Ag3AuAs4O12 (C2)

This crystal was built from AgVO3 (C2/c) by replacing V by As, then replacing 25% of the Ag by Au in an ordered pattern.

We optimised the atoms and lattice with plane-wave PBE in our DFT code, keeping the symmetry. We then ran the hybrid HSE06@PBE (GPAW) and r2SCAN+D3(BJ)-ATM (our DFT code) on the result.

Computing times, on virtual CPUs of a shared Intel Xeon (Granite Rapids) server
Method | k-points | One run
PBE (our DFT code) | 3×3×4 | 3.9 min on 1 CPU
r2SCAN+D3(BJ)-ATM (our DFT code) | 3×3×4 | 5.9 min on 2 CPUs
HSE06@PBE (GPAW) | 2×2×2 | not given
One run is the wall time to compute the 20-atom cell from scratch, at fixed geometry with those k-points, plus any analysis of its bands, orbitals and charges, which differs between methods.

data_Ag3AuAs4O12
_symmetry_space_group_name_H-M 'C2'
_symmetry_Int_Tables_number 5
_cell_length_a 12.733
_cell_length_b 11.643
_cell_length_c 5.14
_cell_angle_alpha 90
_cell_angle_beta 112.7
_cell_angle_gamma 90
loop_
_atom_site_label
_atom_site_fract_x
_atom_site_fract_y
_atom_site_fract_z
O1 0.1768 0.0406 0.2493
O2 0.3246 0.4683 0.2514
O3 0.3425 0.3015 0.6356
O4 0.1461 0.206 0.851
O5 0.3649 0.1059 0.0898
O6 0.1279 0.4236 0.3841
As1 0.2697 0.4213 0.5091
As2 0.2743 0.5863 0.0149
Au1 0 0.197 0.5
Ag1 0 0.7888 0
Ag2 0 0.5783 0.5
Ag3 0 0.3288 0

As has 4 O at 1.66 to 1.81 Å.

Band gap (eV): PBE gives 1.12, HSE06@PBE gives 2.68, r2SCAN+D3(BJ)-ATM gives 1.42
Formation energy (eV/atom): PBE gives −0.779
Volume per atom (Å³): PBE gives 17.57

In PBE the gap is nearly direct. The machine-learned potential SevenNet-0 has no result, as it relaxes the crystal to another structure.

At 0 K, PBE finds no imaginary vibration at the zone centre.